Tetragonal Zr2Si3Ge5 from first principles

This crystal was modelled from Sn2Si3Ge5 (I-4m2; itself made from SiGe by substitution) by replacing Sn by Pb, then replacing Pb by Zr.

Method
The geometry is from PBEsol (420 eV cutoff) under symmetry constraints. Values from the machine-learned potential MACE-MPA-0 and r2SCAN follow a separate relaxation.

Computing times, on virtual CPUs of a shared Intel Xeon (Granite Rapids) server
Method | k-points | One run
PBEsol | 8×8×8 | 4.8 min on 1 CPU
r2SCAN | 8×8×8 | 2.8 min on 2 CPUs
MACE-MPA-0 | n/a | under 1 s on 1 CPU
One run is the wall time to compute the 10-atom cell from scratch, at fixed geometry with those k-points, plus any analysis of its bands, orbitals and charges, which differs between methods.

A machine-learned potential finds that this structure, once disturbed, distorts and gains at least 358 meV per atom. The density of states is a broadened average over interpolated bands, and can be 20% or more from the value at the Fermi level itself.

Properties
Method | Formation energy (eV/atom) | Volume per atom (Å³) | Density of states within 0.4 eV of E_F (states/eV per atom)
PBEsol | 0.284 | 23.89 | 0.54
MACE-MPA-0 | 0.212 | 23.90 | n/a
r2SCAN | 0.233 | 24.33 | 0.32

It has no band gap in PBEsol, and the states at the Fermi level are mainly Zr d and Ge p.

Stability
At 0 K, MACE-MPA-0 finds it unstable, with imaginary vibration at the zone centre (down to 26i cm⁻¹). In PBEsol it is unstable against its elements.

Structure
The crystal is tetragonal (I-4m2). Its primitive cell in POSCAR format:
Zr2Si3Ge5
1.0
-1.9689 1.9689 15.4042
1.9689 -1.9689 15.4042
1.9689 1.9689 -15.4042
Si Ge Zr
3 5 2
Direct
0 0 0
0.7953 0.7953 0
0.2047 0.2047 0
0.4548 0.9548 0.5
0.8395 0.3395 0.5
0.25 0.75 0.5
0.6605 0.1605 0.5
0.0452 0.5452 0.5
0.3976 0.3976 0
0.6024 0.6024 0